TiSnO (P3m1)

This crystal was modelled from TiSnS (P3m1; itself made from Ti2O by substitution) by replacing S by O.

Structure relaxed by PBEsol in our DFT code. Also run on that structure: r2SCAN (VASP). Relaxed separately: the machine-learned potential MACE-MPA-0.

Computing times, on virtual CPUs of a shared Intel Xeon (Granite Rapids) server
Method | k-points | One run
PBEsol (our DFT code) | 14×14×7 | 34 s on 1 CPU
r2SCAN (VASP) | 14×14×7 | not given
MACE-MPA-0 | n/a | under 1 s on 1 CPU
One run is the wall time to compute the 3-atom cell from scratch, at fixed geometry with those k-points, plus any analysis of its bands, orbitals and charges, which differs between methods.

The density of states is a broadened average over interpolated bands, and can be 20% or more from the value at the Fermi level itself. The Fermi velocity is from interpolated bands, which at times puts it 10 to 20% too low.

{"space_group": "P3m1 (No. 156)", "abc_angstrom": [3.118, 3.118, 6.685], "angles": [90, 90, 120], "sites": [["O", "1a", 0, 0, 0.1395], ["Ti", "1c", 0.6667, 0.3333, 0.2458], ["Sn", "1b", 0.3333, 0.6667, 0.6147]]}

At 0 K, local-orbital PBE in the program CP2K finds no imaginary vibration at the zone centre.

Property | Method and value
Formation energy (eV/atom) | PBEsol gives −1.554, MACE-MPA-0 gives −1.599
Volume per atom (Å³) | PBEsol gives 18.76, MACE-MPA-0 gives 21.16
Bulk modulus (GPa) | MACE-MPA-0 gives 54
Density of states at E_F (states/eV per atom) | PBEsol gives 0.47, r2SCAN gives 0.42
Highest phonon at Γ (cm⁻¹) | MACE-MPA-0 gives 537
Mean Fermi velocity (10⁵ m/s) | PBEsol gives 4.0, r2SCAN gives 4.5

It has no band gap in PBEsol, and the states at the Fermi level are mainly Ti d.